Relaxed structures: Pt3TeSe5

In a sheet of Pt3TeSe5, one Te atom in 4 was replaced by Sb or Bi. All runs used one cell of 36 atoms, in which the atoms and the in-plane lattice relaxed.

A sheet of Pt3TeSe5, relaxed in r2SCAN:
36
Lattice="12.9854 0 0 -6.4927 11.2457 0 0 0 15.754" pbc="T T F"
Te 0 0 6.473
Te 6.493 0 6.473
Te -3.246 5.623 6.473
Te 3.246 5.623 6.473
Se 3.246 1.874 6.651
Se 9.739 1.874 6.651
Se 0 3.749 6.651
Se 6.493 3.749 6.651
Se 0 7.497 6.651
Se 6.493 7.497 6.651
Se -3.246 9.371 6.651
Se 3.246 9.371 6.651
Pt 2.193 0 7.945
Pt 8.686 0 7.945
Pt -1.097 1.899 7.945
Pt 5.396 1.899 7.945
Pt 2.15 3.724 7.945
Pt 8.643 3.724 7.945
Pt -1.053 5.623 7.945
Pt 5.439 5.623 7.945
Pt -4.343 7.522 7.945
Pt 2.15 7.522 7.945
Pt -1.097 9.346 7.945
Pt 5.396 9.346 7.945
Se 4.364 0 9.257
Se 10.857 0 9.257
Se 1.064 1.844 9.257
Se 7.557 1.844 9.257
Se -2.182 3.779 9.257
Se 4.311 3.779 9.257
Se 1.118 5.623 9.257
Se 7.61 5.623 9.257
Se -2.182 7.466 9.257
Se 4.311 7.466 9.257
Se -5.428 9.402 9.257
Se 1.064 9.402 9.257

Sb substituting for Te in a sheet of Pt3TeSe5, 1 in 4, relaxed in r2SCAN:
36
Lattice="12.9624 0 0 -6.4812 11.2258 0 0 0 15.754" pbc="T T F"
Sb 0 0 6.464
Te 6.493 0 6.46
Te -3.247 5.623 6.46
Te 3.235 5.603 6.46
Se 6.481 3.742 6.621
Se 0 7.484 6.621
Se 3.232 1.858 6.652
Se 9.738 1.87 6.652
Se -0.007 3.728 6.652
Se 6.474 7.498 6.652
Se -3.249 9.368 6.652
Se 3.257 9.356 6.652
Pt 8.679 0 7.947
Pt 5.393 1.891 7.936
Pt 2.142 3.709 7.947
Pt 8.628 3.725 7.936
Pt -1.059 5.616 7.936
Pt 5.422 5.61 7.936
Pt -4.34 7.517 7.947
Pt 2.147 7.5 7.936
Pt -1.088 9.335 7.936
Pt 2.18 0 7.962
Pt -1.09 1.888 7.962
Pt 5.391 9.337 7.962
Se 4.452 0 9.301
Se 10.856 0 9.26
Se 1.053 1.824 9.26
Se 7.554 1.849 9.251
Se 4.305 3.76 9.251
Se -2.226 3.855 9.301
Se 1.103 5.608 9.251
Se 7.585 5.618 9.251
Se 4.255 7.37 9.301
Se -2.176 7.466 9.251
Se -5.428 9.401 9.26
Se 1.073 9.377 9.251

Sb substituting for Te in a sheet of Pt3TeSe5, 1 in 4, relaxed in PBEsol:
36
Lattice="12.9551 0 0 -6.4775 11.2194 0 0 0 15.754" pbc="T T F"
Sb 0 0 6.506
Te 6.493 0 6.479
Te -3.246 5.623 6.479
Te 3.231 5.597 6.479
Se 6.478 3.74 6.642
Se 0 7.48 6.642
Se 3.233 1.856 6.677
Se 9.731 1.872 6.677
Se -0.009 3.728 6.677
Se 6.469 7.491 6.677
Se 3.253 9.348 6.677
Se -3.245 9.363 6.677
Pt 8.677 0 7.948
Pt 5.392 1.893 7.933
Pt 2.139 3.705 7.948
Pt 8.62 3.724 7.933
Pt -1.057 5.616 7.933
Pt 5.42 5.603 7.933
Pt -4.338 7.514 7.948
Pt 2.142 7.496 7.933
Pt -1.085 9.327 7.933
Pt 2.193 0 7.972
Pt -1.097 1.899 7.972
Pt 5.381 9.32 7.972
Se 10.85 0 9.236
Se 1.053 1.823 9.236
Se 7.55 1.847 9.225
Se 4.302 3.758 9.225
Se 1.103 5.605 9.225
Se 7.581 5.615 9.225
Se -2.175 7.462 9.225
Se -5.425 9.396 9.236
Se 1.072 9.372 9.225
Se 4.45 0 9.272
Se -2.225 3.854 9.272
Se 4.253 7.366 9.272

Bi substituting for Te in a sheet of Pt3TeSe5, 1 in 4, relaxed in r2SCAN:
36
Lattice="12.9728 0 0 -6.4864 11.2348 0 0 0 15.754" pbc="T T F"
Bi 0 0 6.338
Te 6.499 0 6.466
Te -3.249 5.628 6.466
Te 3.237 5.606 6.466
Se 6.486 3.745 6.628
Se 0 7.49 6.628
Se 3.235 1.859 6.657
Se 9.745 1.872 6.657
Se -0.007 3.732 6.657
Se 6.479 7.503 6.657
Se -3.251 9.375 6.657
Se 3.258 9.363 6.657
Pt 5.399 1.891 7.941
Pt 8.635 3.73 7.941
Pt -1.062 5.622 7.941
Pt 5.425 5.613 7.941
Pt 2.149 7.505 7.941
Pt -1.087 9.343 7.941
Pt 2.193 0 7.966
Pt 8.688 0 7.95
Pt -1.097 1.899 7.966
Pt 2.142 3.711 7.95
Pt -4.344 7.524 7.95
Pt 5.39 9.335 7.966
Se 4.458 0 9.306
Se 10.87 0 9.254
Se 1.051 1.821 9.254
Se 7.562 1.85 9.253
Se 4.307 3.761 9.253
Se -2.229 3.861 9.306
Se 1.104 5.611 9.253
Se 7.59 5.624 9.253
Se 4.257 7.374 9.306
Se -2.179 7.473 9.253
Se -5.435 9.414 9.254
Se 1.075 9.385 9.253

Bi substituting for Te in a sheet of Pt3TeSe5, 1 in 4, relaxed in PBEsol:
36
Lattice="12.952 0 0 -6.476 11.2168 0 0 0 15.754" pbc="T T F"
Bi 0 0 6.359
Te 6.492 0 6.484
Te -3.246 5.622 6.484
Te 3.23 5.595 6.484
Se 6.476 3.739 6.647
Se 0 7.478 6.647
Se 3.229 1.855 6.68
Se 9.731 1.868 6.68
Se -0.007 3.724 6.68
Se 6.469 7.493 6.68
Se 3.255 9.349 6.68
Se -3.248 9.361 6.68
Pt 5.39 1.891 7.938
Pt 8.62 3.722 7.938
Pt -1.058 5.613 7.938
Pt 5.419 5.604 7.938
Pt 2.144 7.494 7.938
Pt -1.086 9.326 7.938
Pt 2.197 0 7.977
Pt 8.677 0 7.953
Pt -1.098 1.902 7.977
Pt 2.137 3.702 7.953
Pt -4.339 7.515 7.953
Pt 5.378 9.314 7.977
Se 10.853 0 9.239
Se 1.049 1.818 9.239
Se 7.549 1.846 9.229
Se 4.301 3.756 9.229
Se 1.103 5.603 9.229
Se 7.579 5.614 9.229
Se -2.175 7.46 9.229
Se -5.427 9.399 9.239
Se 1.073 9.37 9.229
Se 4.446 0 9.277
Se -2.223 3.85 9.277
Se 4.253 7.367 9.277
